Monoclinic MgSn4Se5 from first principles

MgSn4Se5 was derived from MgPb4Se5 (C2/m; itself made from PbSe by substitution) by replacing Pb by Sn.

We optimised the atoms and lattice with plane-wave HSE06 in our DFT code, keeping the symmetry. For comparison we relaxed it with r2SCAN (our DFT code) and the machine-learned potential SevenNet-l3i5.

Computing times, on virtual CPUs of a shared AMD EPYC server
Method | k-points | One run
HSE06 (our DFT code) | 6×6×6 | 62 s on 12 CPUs
r2SCAN (our DFT code) | 6×6×6 | 2.6 min on 1 CPU
OFR2 (VASP) | 6×6×6 | not given
mBJ (VASP) | 6×6×6 | not given
PBE0 (our DFT code) | 4×4×4 | 72 s on 4 CPUs
SevenNet-l3i5 | n/a | under 1 s on 1 CPU
One run is the wall time to compute the 10-atom cell from scratch, at fixed geometry with those k-points, plus any analysis of its bands, orbitals and charges, which differs between methods.

The crystal is monoclinic (C2/m). Its primitive cell in extended XYZ format, in Å:
10
Lattice="0 -4.1894 0 -6.9783 2.0947 0.0078 -1.8932 2.0947 -8.9747" pbc="T T T"
Mg -4.436 2.095 -4.483
Se -5.676 2.095 -6.973
Se -2.734 0 -5.336
Se -6.138 0 -3.631
Se -3.196 -2.095 -1.994
Se 0 0 0
Sn -5.091 0 -1.002
Sn -3.781 0 -7.965
Sn -7.557 0 -6.243
Sn -1.314 0 -2.724

Mg has 6 Se at 2.78 to 2.83 Å; Sn has 6 Se at 2.83 to 3.28 Å.

Band gap (eV): HSE06 gives 0.31, r2SCAN gives 0.18
Formation energy (eV/atom): HSE06 gives −0.570, r2SCAN gives −0.592, SevenNet-l3i5 gives −0.570
Volume per atom (Å³): HSE06 gives 26.24, r2SCAN gives 26.32, SevenNet-l3i5 gives 26.67
Bulk modulus (GPa): SevenNet-l3i5 gives 47
Shear modulus (GPa): SevenNet-l3i5 gives 22
Debye temperature from elasticity (K): SevenNet-l3i5 gives 220

PBE0 typically makes a semiconductor's gap 0.5 eV too wide. The hybrid PBE0 in our DFT code disagrees on the band gap, giving 0.82 eV.

At 0 K, PBEsol in our DFT code finds no imaginary vibration at the zone centre, though SevenNet-l3i5 finds a vibration that is very soft or unstable.